Computed properties of MgHgZnCdTe4 (Cm)

This crystal was derived from MgHgZn2Te4 (Cm; itself made from ZnTe by substitution) by replacing 50% of the Zn by Cd in an ordered pattern.

Method
We optimised the atoms and lattice with plane-wave HSE06 in our DFT code, keeping the symmetry. We then ran G0W0@r2SCAN (VASP) on the result.

Computing times, on virtual CPUs of a shared AMD EPYC server
Method | k-points | One run
HSE06 (our DFT code) | 5×3×5 | 79 s on 4 CPUs
r2SCAN (our DFT code) | 6×4×6 | 2.4 min on 1 CPU
GLLB-SC (GPAW) | 6×4×6 | not given
HSEsol (VASP) | 3×2×3 | not given
G0W0@r2SCAN (VASP) | 3×2×3 | not given
evGW0@r2SCAN (VASP) | 3×2×3 | not given
One run is the wall time to compute the 8-atom cell from scratch, at fixed geometry with those k-points, plus any analysis of its bands, orbitals and charges, which differs between methods. Semilocal runs correct the energies, forces and stresses of HSE06 (our DFT code) for a coarse k-mesh, and a single run's time leaves them out.

The G0W0@r2SCAN gap is rough, as its basis and k-mesh aren't fully converged. Spin-orbit coupling is left out of the properties listed below, though the crystal holds Hg and Te.

Structure
{"space_group": "Cm (No. 8)", "abc_angstrom": [16.851, 4.541, 7.884], "angles": [90, 117.87, 90], "sites": [["Mg", "2a", 0.4976, 0, 0.8295], ["Cd", "2a", 0.255, 0, 0.9227], ["Zn", "2a", 0.9999, 0, 0.3351], ["Te", "2a", 0.6846, 0, 0.0149], ["Te", "2a", 0.4452, 0, 0.1214], ["Te", "2a", 0.1804, 0, 0.517], ["Te", "2a", 0.939, 0, 0.5953], ["Hg", "2a", 0.7483, 0, 0.4141]]}

Properties
Method | Band gap (eV) | Formation energy (eV/atom) | Volume per atom (Å³)
HSE06 | 1.36 | −0.618 | 33.33
G0W0@r2SCAN | 1.54 | n/a | n/a

In HSE06 the gap is direct. The self-consistent evGW0@r2SCAN in the program VASP gives a band gap of 1.60 eV. BEEF-vdW typically makes a semiconductor's gap 0.9 eV too narrow. BEEF-vdW in the program VASP disagrees on the band gap, giving 0.45 eV. PBEsol in our DFT code disagrees on the band gap, giving 0.56 eV.

Stability
At 0 K, HSE06 finds no imaginary vibration at the zone centre, though PBEsol in our DFT code finds a vibration that is very soft or unstable. Its HSE06 energy of mixing from MgHgZn2Te4 and MgHgCd2Te4 in the Cm structure is +5 meV/atom.